Relaxed structures: SnSi4Ge5

In SnSi4Ge5, one Si atom in 12 (site 4 of 4) was replaced by B, Al or Sb. All runs used one cell of 30 atoms, in which the atoms and the lattice relaxed.

B substituting for Si (site 4 of 4) in SnSi4Ge5 (Cm), 1 in 12, relaxed in PBEsol (GPAW):
30
Lattice="-5.9241 3.4209 -0.0004 5.9235 3.42 0.0007 -1.9759 -1.1408 -16.3413" pbc="T T T"
Si -1.978 -1.119 -16.2
Si -3.933 2.268 -16.2
Si -0.019 2.27 -16.199
Ge -3.754 2.166 -13.788
Ge -0.197 2.167 -13.786
Ge 3.947 2.507 -13.788
Si -3.95 4.559 -13.178
Si -0.002 4.561 -13.177
B -1.976 1.14 -13.135
Ge -1.975 1.14 -11.016
Ge -3.949 4.56 -10.778
Ge -0.001 4.562 -10.777
Si -0.037 0.023 -10.046
Si -1.974 3.377 -10.046
Si 2.009 3.44 -10.046
Ge -0.021 0.018 -7.661
Ge -1.97 3.393 -7.661
Ge 1.989 3.429 -7.661
Sn -3.966 2.289 -6.499
Sn 0.014 2.288 -6.476
Sn -1.976 5.683 -6.499
Ge -3.954 2.283 -3.87
Ge -1.976 5.696 -3.869
Ge 0.004 2.282 -3.838
Si -1.985 1.135 -3.077
Si -3.941 4.555 -3.063
Si -0.001 4.571 -3.063
Ge -1.986 1.134 -0.665
Ge -3.939 4.555 -0.655
Ge 0 4.573 -0.654

Al substituting for Si (site 4 of 4) in SnSi4Ge5 (Cm), 1 in 12, relaxed in PBEsol (GPAW):
30
Lattice="-6.0013 3.465 -0.0006 6.0012 3.4648 0.0012 -2.0029 -1.1564 -16.4985" pbc="T T T"
Si -4.022 2.32 -16.437
Si 0.014 2.318 -16.437
Si -2.003 5.751 -16.436
Ge -4.042 2.332 -14.031
Ge 0.037 2.331 -14.031
Ge -2.002 5.729 -14.03
Al -2.003 1.154 -13.274
Si 1.998 1.155 -13.291
Si -0.002 4.618 -13.291
Ge 1.999 1.155 -10.858
Ge -0.001 4.618 -10.858
Ge -2 1.155 -10.804
Si -0.003 -0.001 -10.056
Si -2.003 3.463 -10.056
Si 2.003 3.466 -10.055
Ge -5.985 3.45 -7.665
Ge -2.005 3.487 -7.664
Ge 1.985 3.456 -7.663
Sn -0.015 2.301 -6.553
Sn -3.989 2.302 -6.537
Sn 4 2.324 -6.535
Ge -3.998 2.307 -3.898
Ge -0.005 2.307 -3.921
Ge 4 2.314 -3.897
Si -1.994 1.159 -3.125
Si 1.992 1.158 -3.137
Si -0.001 4.611 -3.137
Ge -1.99 1.161 -0.715
Ge 1.989 1.161 -0.724
Ge -0.001 4.607 -0.724

Sb substituting for Si (site 4 of 4) in SnSi4Ge5 (Cm), 1 in 12, relaxed in PBEsol (GPAW):
30
Lattice="-6.0607 3.5024 -0.001 6.0579 3.4975 0.0021 -2.0237 -1.1684 -16.4132" pbc="T T T"
Ge -4.221 2.436 -14.028
Ge 0.173 2.434 -14.029
Ge -2.025 5.628 -14.027
Sb -2.024 1.165 -13.218
Si 2.015 1.164 -13.143
Si -0.006 4.663 -13.143
Ge 2.015 1.164 -10.729
Ge -0.005 4.664 -10.729
Ge -2.023 1.166 -10.577
Si -6.042 3.485 -9.957
Si -2.027 3.526 -9.956
Si 1.993 3.484 -9.955
Ge -6.054 3.494 -7.569
Ge -2.025 3.511 -7.568
Ge 2.014 3.496 -7.567
Sn -4.036 2.331 -6.533
Sn -0.008 2.329 -6.549
Sn 4.037 2.338 -6.531
Ge -4.039 2.334 -3.891
Ge -0.003 2.332 -3.913
Ge 4.038 2.333 -3.889
Si -2.014 1.171 -3.155
Si 2.011 1.169 -3.158
Si -0.003 4.658 -3.158
Ge -2.012 1.173 -0.744
Ge 2.011 1.171 -0.746
Ge -0.002 4.657 -0.746
Si -2.035 3.509 -0.014
Si 2.031 3.506 -0.014
Si -0.003 6.984 -0.013
